Sr2LaCu (P4mm)

This crystal was modelled from Ca2LaCu (P4mm) by replacing Ca by Sr.

Structure relaxed by r2SCAN in our DFT code. Relaxed separately: the hybrid HSE06 (our DFT code).

Computing times, on virtual CPUs of a shared AMD EPYC server
Method | k-points | One run
r2SCAN (our DFT code) | 11×11×4 | 51 s on 1 CPU
r2SCAN+SOC (our DFT code) | 11×11×4 | 2.3 min on 2 CPUs
mBEEF (VASP) | 11×11×4 | not given
HSE06 (our DFT code) | 9×9×3 | 1.9 min on 4 CPUs
One run is the wall time to compute the 4-atom cell from scratch, at fixed geometry with those k-points, plus any analysis of its bands, orbitals and charges, which differs between methods.

The plasma energy is the unscreened one, from the bands' slopes on the Fermi surface, which was sampled on a fine grid of its own, and not on the k-mesh. It is not the plasmon's energy, which is shifted by transitions between bands. Among metals that have been measured, Drude fits to optical data mostly come within 10% of such values for simple and noble metals. They are up to about 40% lower for transition metals and their compounds, and lower still for strongly correlated ones. The mean over directions is a root mean square. The resistivity is only the part that phonons cause in a perfect, ordered crystal, by the Boltzmann equation with harmonic phonons and no thermal expansion. In tests, half of 74 compounds measured 1.1 to 2 times r2SCAN's value, or 1.2 to 2.1 times PBEsol's, in part from their defects. A quarter measured more, carbides often several times as much, and a few about a third less than was computed. With a mean free path under about 3 nm a real metal's resistivity begins to saturate. That is left out, and may be why PBEsol puts titanium's and vanadium's about 25% high. Vanadium's is 60% high in r2SCAN, which makes its coupling too strong. The mean over directions is the inverse of the mean conductivity, and is near a polycrystal's value. HSE06 tends to make a metal's bands too wide and its moments too large, so a GGA is often nearer to measurement.

The crystal is tetragonal (P4mm). Its primitive cell in POSCAR format:
Sr2LaCu
1.0
3.8104 0 0
0 3.8104 0
0 0 10.3271
Sr Cu La
2 1 1
Direct
0 0 0.9908
0.5 0.5 0.3336
0.5 0.5 0.7933
0 0 0.6508

Method | Formation energy (eV/atom) | Volume per atom (Å³) | Resistivity from phonons at 300 K (mean over directions), in μΩ cm | Drude plasma energy (mean over directions), in eV
r2SCAN | 0.027 | 37.49 | 123 | 2.57
HSE06 | 0.021 | 38.62 | n/a | n/a

It has no band gap in r2SCAN. It has none in HSE06 either. LDA in the program VASP disagrees on the volume per atom, giving 33.06 Å³. Local-orbital PBEsol in the program SIESTA disagrees on the volume per atom, giving 33.81 Å³.

At 0 K, r2SCAN finds no imaginary vibration in a supercell of 128 atoms. In r2SCAN it is unstable against its elements.